Relaxed structures: BiRhO3

Films of BiRhO3 with (001) faces were cut to different thicknesses. Each has the bulk's composition, and bare surfaces. The in-plane lattice was held at the bulk's, and all atoms relaxed.

BiRhO3 (Pnma), relaxed in r2SCAN (VASP):
{"group": "Pnma", "cell": {"a": 5.863, "b": 7.761, "c": 5.367}, "sites": [["Bi", "4c", 0.0641, 0.25, 0.4843], ["O", "4c", 0.0413, 0.75, 0.1177], ["O", "8d", 0.1865, 0.5426, 0.6723], ["Rh", "4a", 0, 0, 0]]}

BiRhO3 (Pnma), relaxed in PBEsol (Quantum ESPRESSO):
{"group": "Pnma", "cell": {"a": 5.851, "b": 7.705, "c": 5.324}, "sites": [["Bi", "4c", 0.0681, 0.25, 0.4808], ["O", "4c", 0.0422, 0.75, 0.1159], ["O", "8d", 0.1876, 0.5407, 0.6727], ["Rh", "4a", 0, 0, 0]]}

The (001) surface of BiRhO3 (Pnma), 5.3 Å film, relaxed in r2SCAN (VASP):
20
Lattice="5.8631 0 0 0 7.7615 0 0 0 17.4878" pbc="T T F"
O 1.184 4.16 6.71
O 1.184 7.482 6.71
Bi 0.238 1.94 6.772
O 2.387 1.94 7.116
Bi 5.7 5.821 7.125
Rh 2.851 0.066 7.699
Rh 2.851 3.815 7.699
O 4.837 0.395 8.099
O 4.837 3.486 8.099
O 3.248 5.821 8.282
O 0.316 5.821 9.205
O 1.905 0.395 9.389
O 1.905 3.486 9.389
Rh 5.782 0.066 9.789
Rh 5.782 3.815 9.789
O 5.319 1.94 10.371
Bi 2.768 5.821 10.363
Bi 3.17 1.94 10.716
O 4.115 4.16 10.778
O 4.115 7.482 10.778

The (001) surface of BiRhO3 (Pnma), 5.3 Å film, relaxed in PBEsol (Quantum ESPRESSO):
20
Lattice="5.8512 0 0 0 7.7049 0 0 0 17.4878" pbc="T T F"
O 1.193 4.108 6.721
O 1.193 7.449 6.721
Bi 0.24 1.926 6.783
O 2.416 1.926 7.137
Bi 5.664 5.779 7.143
Rh 2.848 0.065 7.709
Rh 2.848 3.787 7.709
O 4.8 0.343 8.083
O 4.8 3.51 8.083
O 3.254 5.779 8.245
O 0.329 5.779 9.243
O 1.874 0.343 9.405
O 1.874 3.51 9.405
Rh 5.773 0.065 9.779
Rh 5.773 3.787 9.779
Bi 2.739 5.779 10.345
O 5.342 1.926 10.351
Bi 3.166 1.926 10.705
O 4.119 4.108 10.767
O 4.119 7.449 10.767

The (001) surface of BiRhO3 (Pnma), 8.0 Å film, relaxed in r2SCAN (VASP):
30
Lattice="5.8631 0 0 0 7.7615 0 0 0 20.1465" pbc="T T F"
O 1.004 4.182 6.663
O 1.004 7.46 6.663
Bi 5.828 1.94 6.901
O 2.142 1.94 7.157
Bi 5.532 5.821 7.193
Rh 2.688 0.028 7.56
Rh 2.688 3.853 7.56
O 3.137 5.821 8.026
O 4.783 0.474 8.333
O 4.783 3.407 8.333
O 1.847 0.243 9.317
O 1.847 3.638 9.317
O 0.184 5.821 9.317
Bi 3.366 1.94 9.956
Rh 0 0 10.073
Rh 0 3.881 10.073
Bi 2.497 5.821 10.191
O 5.679 1.94 10.83
O 4.016 4.124 10.829
O 4.016 7.519 10.829
O 1.08 4.354 11.814
O 1.08 7.288 11.814
O 2.726 1.94 12.121
Rh 3.175 3.909 12.586
Rh 3.175 7.733 12.586
Bi 0.331 1.94 12.953
O 3.721 5.821 12.989
Bi 0.035 5.821 13.246
O 4.859 0.302 13.483
O 4.859 3.579 13.483

The (001) surface of BiRhO3 (Pnma), 8.0 Å film, relaxed in PBEsol (Quantum ESPRESSO):
30
Lattice="5.8512 0 0 0 7.7049 0 0 0 20.1465" pbc="T T F"
O 1.049 4.12 6.692
O 1.049 7.437 6.692
Bi 0.025 1.926 6.909
O 2.242 1.926 7.152
Bi 5.533 5.779 7.214
Rh 2.735 0.033 7.589
Rh 2.735 3.82 7.589
O 3.176 5.779 8.026
O 4.771 0.433 8.338
O 4.771 3.419 8.338
O 1.831 0.236 9.324
O 1.831 3.617 9.324
O 0.207 5.779 9.355
Bi 3.362 1.926 9.942
Rh 0 0 10.073
Rh 0 3.852 10.073
Bi 2.489 5.779 10.205
O 5.644 1.926 10.791
O 4.02 4.088 10.823
O 4.02 7.469 10.823
O 1.08 4.286 11.808
O 1.08 7.272 11.808
O 2.675 1.926 12.121
Rh 3.116 3.885 12.557
Rh 3.116 7.672 12.557
Bi 0.318 1.926 12.933
O 3.609 5.779 12.995
Bi 5.826 5.779 13.238
O 4.803 0.268 13.454
O 4.803 3.585 13.454

The (001) surface of BiRhO3 (Pnma), 10.6 Å film, relaxed in r2SCAN (VASP):
40
Lattice="5.8631 0 0 0 7.7615 0 0 0 22.8053" pbc="T T F"
O 1.238 4.215 6.628
O 1.238 7.427 6.628
O 2.651 1.94 6.991
Bi 5.777 5.821 7.041
Bi 0.465 1.94 7.146
Rh 2.908 0.014 7.651
Rh 2.908 3.867 7.651
O 3.256 5.821 8.179
O 4.794 0.409 8.315
O 4.794 3.472 8.315
O 1.591 0.605 9.041
O 1.591 3.275 9.041
O 0.235 5.821 9.232
Bi 3.321 1.94 10.015
Rh 5.815 3.906 9.97
Rh 5.815 7.736 9.97
Bi 2.612 5.821 10.218
O 5.57 1.94 10.665
O 3.957 4.192 10.944
O 3.957 7.45 10.944
O 1.025 4.192 11.861
O 1.025 7.45 11.861
O 2.639 1.94 12.14
Bi 5.543 5.821 12.587
Bi 0.389 1.94 12.79
Rh 2.884 3.906 12.835
Rh 2.884 7.736 12.835
O 3.166 5.821 13.573
O 4.523 0.605 13.764
O 4.523 3.275 13.764
O 1.863 0.409 14.491
O 1.863 3.472 14.491
O 0.325 5.821 14.626
Rh 5.84 0.014 15.154
Rh 5.84 3.867 15.154
Bi 3.396 1.94 15.659
O 5.583 1.94 15.814
Bi 2.845 5.821 15.764
O 4.169 4.215 16.178
O 4.169 7.427 16.178

The (001) surface of BiRhO3 (Pnma), 10.6 Å film, relaxed in PBEsol (Quantum ESPRESSO):
40
Lattice="5.8512 0 0 0 7.7049 0 0 0 22.8053" pbc="T T F"
O 1.276 4.171 6.667
O 1.276 7.386 6.667
O 2.679 1.926 7.066
Bi 5.771 5.779 7.065
Bi 0.471 1.926 7.187
Rh 2.916 0.014 7.713
Rh 2.916 3.839 7.713
O 3.305 5.779 8.146
O 4.783 0.369 8.328
O 4.783 3.484 8.328
O 1.521 0.63 9.048
O 1.521 3.222 9.048
O 0.244 5.779 9.279
Bi 3.29 1.926 10.002
Rh 5.794 3.878 9.99
Rh 5.794 7.68 9.99
Bi 2.595 5.779 10.203
O 5.528 1.926 10.667
O 3.95 4.159 10.97
O 3.95 7.398 10.97
O 1.024 4.159 11.835
O 1.024 7.398 11.835
O 2.602 1.926 12.139
Bi 5.521 5.779 12.602
Bi 0.364 1.926 12.803
Rh 2.868 3.878 12.815
Rh 2.868 7.68 12.815
O 3.169 5.779 13.526
O 4.447 0.63 13.758
O 4.447 3.222 13.758
O 1.858 0.369 14.477
O 1.858 3.484 14.477
O 0.379 5.779 14.659
Rh 5.842 0.014 15.092
Rh 5.842 3.839 15.092
Bi 3.397 1.926 15.618
O 5.605 1.926 15.739
Bi 2.845 5.779 15.74
O 4.202 4.171 16.139
O 4.202 7.386 16.139
